Relaxed structures: CaHf2Ir2

Films of CaHf2Ir2 with (100) faces were cut to different thicknesses. Each has the bulk's composition, and bare surfaces. Indices refer to the conventional cell of the ordered crystal (I4/mmm). The in-plane lattice was held at the bulk's, and all atoms relaxed.

CaHf2Ir2 (I4/mmm), relaxed in PBEsol:
{"group": "I4/mmm", "cell": {"a": 4.411, "c": 11.069}, "sites": [["Ca", "2a", 0, 0, 0], ["Hf", "4d", 0, 0.5, 0.25], ["Ir", "4e", 0, 0, 0.3837]]}

CaHf2Ir2 (I4/mmm), relaxed in r2SCAN+SOC:
{"group": "I4/mmm", "cell": {"a": 4.435, "c": 11.127}, "sites": [["Ca", "2a", 0, 0, 0], ["Hf", "4d", 0, 0.5, 0.25], ["Ir", "4e", 0, 0, 0.3842]]}

The (100) surface of CaHf2Ir2 (I4/mmm), 4.4 Å film, relaxed in r2SCAN:
10
Lattice="11.1186 0 0 0 4.4427 0 0 0 15.2078" pbc="T T F"
Hf 2.547 0 6.448
Hf 8.571 0 6.448
Ca 5.559 2.221 6.487
Ir 1.256 2.221 7.036
Ir 9.862 2.221 7.036
Ir 4.303 0 8.171
Ir 6.816 0 8.171
Ca 0 0 8.721
Hf 3.012 2.221 8.76
Hf 8.107 2.221 8.76

The (100) surface of CaHf2Ir2 (I4/mmm), 4.4 Å film, relaxed in PBEsol:
10
Lattice="11.0687 0 0 0 4.4109 0 0 0 15.2078" pbc="T T F"
Hf 2.579 0 6.444
Hf 8.49 0 6.444
Ca 5.534 2.205 6.584
Ir 1.264 2.205 6.979
Ir 9.804 2.205 6.979
Ir 4.27 0 8.229
Ir 6.799 0 8.229
Ca 0 0 8.624
Hf 2.956 2.205 8.764
Hf 8.113 2.205 8.764

The (100) surface of CaHf2Ir2 (I4/mmm), 4.4 Å film, relaxed in r2SCAN+SOC:
10
Lattice="11.1269 0 0 0 4.435 0 0 0 15.2078" pbc="T T F"
Hf 2.566 0 6.453
Hf 8.561 0 6.453
Ca 5.563 2.218 6.509
Ir 1.255 2.218 7.009
Ir 9.872 2.218 7.009
Ir 4.309 0 8.199
Ir 6.818 0 8.199
Ca 0 0 8.699
Hf 2.998 2.218 8.754
Hf 8.129 2.218 8.754

The (100) surface of CaHf2Ir2 (I4/mmm), 6.6 Å film, relaxed in r2SCAN (doubtful):
15
Lattice="11.1186 0 0 0 4.4427 0 0 0 17.4155" pbc="T T F"
Hf 2.699 0 6.484
Hf 8.419 0 6.484
Ir 1.292 2.221 6.584
Ir 9.826 2.221 6.584
Ca 5.559 2.221 6.884
Ca 0 0 8.708
Ir 4.169 0 8.708
Ir 6.949 0 8.708
Hf 2.653 2.221 8.708
Hf 8.465 2.221 8.708
Ca 5.559 2.221 10.531
Ir 1.292 2.221 10.831
Ir 9.826 2.221 10.831
Hf 2.699 0 10.931
Hf 8.419 0 10.931

The (100) surface of CaHf2Ir2 (I4/mmm), 6.6 Å film, relaxed in PBEsol:
15
Lattice="11.0687 0 0 0 4.4109 0 0 0 17.4155" pbc="T T F"
Hf 2.686 0 6.495
Hf 8.382 0 6.495
Ir 1.283 2.205 6.599
Ir 9.785 2.205 6.599
Ca 5.534 2.205 6.906
Ca 0 0 8.708
Ir 4.164 0 8.708
Ir 6.905 0 8.708
Hf 2.653 2.205 8.708
Hf 8.416 2.205 8.708
Ca 5.534 2.205 10.51
Ir 1.283 2.205 10.817
Ir 9.785 2.205 10.817
Hf 2.686 0 10.921
Hf 8.382 0 10.921

The (100) surface of CaHf2Ir2 (I4/mmm), 6.6 Å film, relaxed in r2SCAN+SOC:
15
Lattice="11.1269 0 0 0 4.435 0 0 0 17.4155" pbc="T T F"
Hf 2.698 0 6.494
Hf 8.429 0 6.494
Ir 1.287 2.218 6.586
Ir 9.84 2.218 6.586
Ca 5.563 2.218 6.877
Ca 0 0 8.708
Ir 4.192 0 8.708
Ir 6.935 0 8.708
Hf 2.663 2.218 8.708
Hf 8.464 2.218 8.708
Ca 5.563 2.218 10.539
Ir 1.287 2.218 10.829
Ir 9.84 2.218 10.829
Hf 2.698 0 10.921
Hf 8.429 0 10.921

The (100) surface of CaHf2Ir2 (I4/mmm), 8.8 Å film, relaxed in r2SCAN (doubtful):
20
Lattice="11.1186 0 0 0 4.4427 0 0 0 19.6233" pbc="T T F"
Hf 2.672 0 6.488
Hf 8.446 0 6.488
Ir 1.282 2.221 6.684
Ir 9.837 2.221 6.684
Ca 5.559 2.221 6.802
Ir 4.241 0 8.544
Ir 6.878 0 8.544
Ca 0 0 8.712
Hf 2.734 2.221 8.713
Hf 8.384 2.221 8.713
Hf 2.825 0 10.91
Hf 8.294 0 10.91
Ca 5.559 2.221 10.912
Ir 1.318 2.221 11.08
Ir 9.8 2.221 11.08
Ca 0 0 12.821
Ir 4.277 0 12.939
Ir 6.841 0 12.939
Hf 2.887 2.221 13.135
Hf 8.232 2.221 13.135

The (100) surface of CaHf2Ir2 (I4/mmm), 8.8 Å film, relaxed in PBEsol:
20
Lattice="11.0687 0 0 0 4.4109 0 0 0 19.6233" pbc="T T F"
Hf 2.667 0 6.501
Hf 8.402 0 6.501
Ir 1.275 2.205 6.698
Ir 9.793 2.205 6.698
Ca 5.534 2.205 6.844
Ir 4.223 0 8.561
Ir 6.846 0 8.561
Ca 0 0 8.704
Hf 2.724 2.205 8.722
Hf 8.344 2.205 8.722
Hf 2.81 0 10.902
Hf 8.259 0 10.902
Ca 5.534 2.205 10.92
Ir 1.311 2.205 11.063
Ir 9.757 2.205 11.063
Ca 0 0 12.78
Ir 4.259 0 12.925
Ir 6.81 0 12.925
Hf 2.867 2.205 13.122
Hf 8.201 2.205 13.122

The (100) surface of CaHf2Ir2 (I4/mmm), 8.8 Å film, relaxed in r2SCAN+SOC:
20
Lattice="11.1269 0 0 0 4.435 0 0 0 19.6233" pbc="T T F"
Hf 2.673 0 6.495
Hf 8.454 0 6.495
Ir 1.277 2.218 6.68
Ir 9.85 2.218 6.68
Ca 5.563 2.218 6.807
Ir 4.251 0 8.552
Ir 6.876 0 8.552
Ca 0 0 8.711
Hf 2.735 2.218 8.714
Hf 8.392 2.218 8.714
Hf 2.828 0 10.91
Hf 8.299 0 10.91
Ca 5.563 2.218 10.912
Ir 1.312 2.218 11.072
Ir 9.815 2.218 11.072
Ca 0 0 12.816
Ir 4.286 0 12.944
Ir 6.841 0 12.944
Hf 2.89 2.218 13.128
Hf 8.237 2.218 13.128
